Trigonal CaCuCl6 from first principles

This crystal was built from CaCuF6 (R-3) by replacing F by Cl.

How was it computed?
We optimised the atoms and lattice with plane-wave PBEsol in VASP, keeping the symmetry. We then ran GAM (VASP) on the result. For comparison we relaxed it with the machine-learned potential SevenNet-0.

Computing times, on virtual CPUs of a shared Intel Xeon server
Method | k-points | One run
PBEsol (VASP) | 8×8×8 | not given
GAM (VASP) | 8×8×8 | not given
r2SCAN (GPAW) | 8×8×8 | 13 min on 8 CPUs
SevenNet-0 | n/a | under 1 s on 1 CPU
PBEsol+DMFT (w2dynamics) | 8×8×8 | not given
One run is the wall time to compute the 8-atom cell from scratch, at fixed geometry with those k-points, plus any analysis of its bands, orbitals and charges, which differs between methods. DMFT's k-points and times are for primitive cells, which can have fewer atoms, and one run covers its bands and all the iterations of its loop.

PBEsol often misses the gap of magnetic compounds like this one. GAM is a nonseparable gradient functional of the Minnesota family, made for molecules, including those with transition metals. The density of states is a broadened average over interpolated bands, and can be 20% or more from the value at the Fermi level itself. The spins were started parallel, and another order may lie lower. A review of the runs doubts the density of states, as the average over energy may be far from the value at the Fermi level itself, and can even change the other way.

Where are the atoms?
The crystal is trigonal (R-3). Its primitive cell in extended XYZ format, in Å:
8
Lattice="2.9487 1.7024 5.9362 -2.9487 1.7024 5.9362 0 -3.4049 5.9362" pbc="T T T"
Cl 1.839 0.258 10.257
Cl -1.839 -0.258 7.552
Cl -0.696 -1.721 10.257
Cl 0.696 1.721 7.552
Cl -1.143 1.463 10.257
Cl 1.143 -1.463 7.552
Ca 0 0 0
Cu 0 0 8.904

What does the calculation predict?
Property | Method and value
Formation energy (eV/atom) | PBEsol gives −0.932, SevenNet-0 gives −1.005
Spin moment per atom (μB) | PBEsol gives 0.13, GAM gives 0.17
Volume per atom (Å³) | PBEsol gives 22.35, SevenNet-0 gives 24.78
Bulk modulus (GPa) | SevenNet-0 gives 20
Density of states at E_F (states/eV per atom) | PBEsol gives 0.88, GAM gives 0.99

It has no band gap in PBEsol, and the states at the Fermi level are mainly Cl p and Cu d. The hybrid HSE06 in the program VASP has no result, as it failed a test of convergence. Dynamical mean-field theory (PBEsol+DMFT in w2dynamics; U = 9.4 eV and J = 0.98 eV on Cu d; a static U of 4 eV on Cl p) describes the paramagnet at 600 K. Such results depend on U and J, and some true Mott insulators stay metals. The paramagnet is a Fermi liquid. It has a mass enhancement of 1.0 and no large unscreened d moment.

What is known of its stability?
At 0 K, SevenNet-0 finds no imaginary vibration in a supercell of 64 atoms.